Relaxed structures: RuAl

In RuAl, every Al atom was replaced by Ti or Ga. Each began in the structure of RuAl, and the atoms and the lattice relaxed within its symmetry.

RuTi (Pm-3m), held on the lattice of RuAl, relaxed in PW91 (VASP):
{"group": "Pm-3m", "cell": {"a": 3.007}, "sites": [["Ru", "1b", 0.5, 0.5, 0.5], ["Ti", "1a", 0, 0, 0]]}
